Relaxed structures: NaMgF3

A uniaxial stress strained NaMgF3 along [100]. Positive strain is tensile. The atoms and the rest of the lattice relaxed, so that the only stress is the imposed one.

NaMgF3 (Pnma), relaxed in PBE+D3 (SIESTA):
{"group": "Pnma", "cell": {"a": 5.564, "b": 7.799, "c": 5.456}, "sites": [["F", "4c", 0.0315, 0.75, 0.5911], ["F", "8d", 0.2024, 0.5478, 0.2001], ["Mg", "4b", 0, 0, 0.5], ["Na", "4c", 0.0411, 0.25, 0.9917]]}

NaMgF3 (Pnma), +1.5% uniaxial strain along [100], relaxed in PBEsol (VASP):
{"group": "Pnma", "cell": {"a": 5.577, "b": 7.632, "c": 5.319}, "sites": [["F", "4c", 0.0303, 0.75, 0.5933], ["F", "8d", 0.2066, 0.5487, 0.203], ["Mg", "4b", 0, 0, 0.5], ["Na", "4c", 0.0513, 0.25, 0.9856]]}

NaMgF3 (Pnma), +1.5% uniaxial strain along [100], relaxed in PBE+D3 (SIESTA):
{"group": "Pnma", "cell": {"a": 5.65, "b": 7.777, "c": 5.432}, "sites": [["F", "4c", 0.0317, 0.75, 0.5929], ["F", "8d", 0.2053, 0.5486, 0.2019], ["Mg", "4b", 0, 0, 0.5], ["Na", "4c", 0.043, 0.25, 0.9892]]}

NaMgF3 (Pnma), +3% uniaxial strain along [100], relaxed in PBEsol (VASP):
{"group": "Pnma", "cell": {"a": 5.659, "b": 7.612, "c": 5.294}, "sites": [["F", "4c", 0.0305, 0.75, 0.5942], ["F", "8d", 0.2077, 0.549, 0.2032], ["Mg", "4b", 0, 0, 0.5], ["Na", "4c", 0.0541, 0.25, 0.9841]]}

NaMgF3 (Pnma), +3% uniaxial strain along [100], relaxed in PBE+D3 (SIESTA):
{"group": "Pnma", "cell": {"a": 5.733, "b": 7.754, "c": 5.413}, "sites": [["F", "4c", 0.0317, 0.75, 0.5933], ["F", "8d", 0.2069, 0.5485, 0.2026], ["Mg", "4b", 0, 0, 0.5], ["Na", "4c", 0.0422, 0.25, 0.9888]]}

NaMgF3 (Pnma), +4.5% uniaxial strain along [100], relaxed in PBEsol (VASP):
{"group": "Pnma", "cell": {"a": 5.742, "b": 7.593, "c": 5.269}, "sites": [["F", "4c", 0.0304, 0.75, 0.5948], ["F", "8d", 0.2085, 0.5491, 0.2032], ["Mg", "4b", 0, 0, 0.5], ["Na", "4c", 0.0569, 0.25, 0.9829]]}

NaMgF3 (Pnma), +4.5% uniaxial strain along [100], relaxed in PBE+D3 (SIESTA):
{"group": "Pnma", "cell": {"a": 5.817, "b": 7.732, "c": 5.393}, "sites": [["F", "4c", 0.0311, 0.75, 0.5937], ["F", "8d", 0.2084, 0.5485, 0.2033], ["Mg", "4b", 0, 0, 0.5], ["Na", "4c", 0.0427, 0.25, 0.9877]]}

NaMgF3 (Pnma), +4.5% uniaxial strain along [100], other dimensions held, relaxed in PBEsol (VASP):
{"group": "Pnma", "cell": {"a": 5.742, "b": 7.654, "c": 5.348}, "sites": [["F", "4c", 0.0288, 0.75, 0.5922], ["F", "8d", 0.2108, 0.5479, 0.2068], ["Mg", "4b", 0, 0, 0.5], ["Na", "4c", 0.0525, 0.25, 0.9844]]}

NaMgF3 (Pnma), +4.5% uniaxial strain along [100], other dimensions held, relaxed in PBE+D3 (SIESTA):
{"group": "Pnma", "cell": {"a": 5.817, "b": 7.8, "c": 5.456}, "sites": [["F", "4c", 0.0293, 0.75, 0.5916], ["F", "8d", 0.2094, 0.5473, 0.2053], ["Mg", "4b", 0, 0, 0.5], ["Na", "4c", 0.04, 0.25, 0.9887]]}
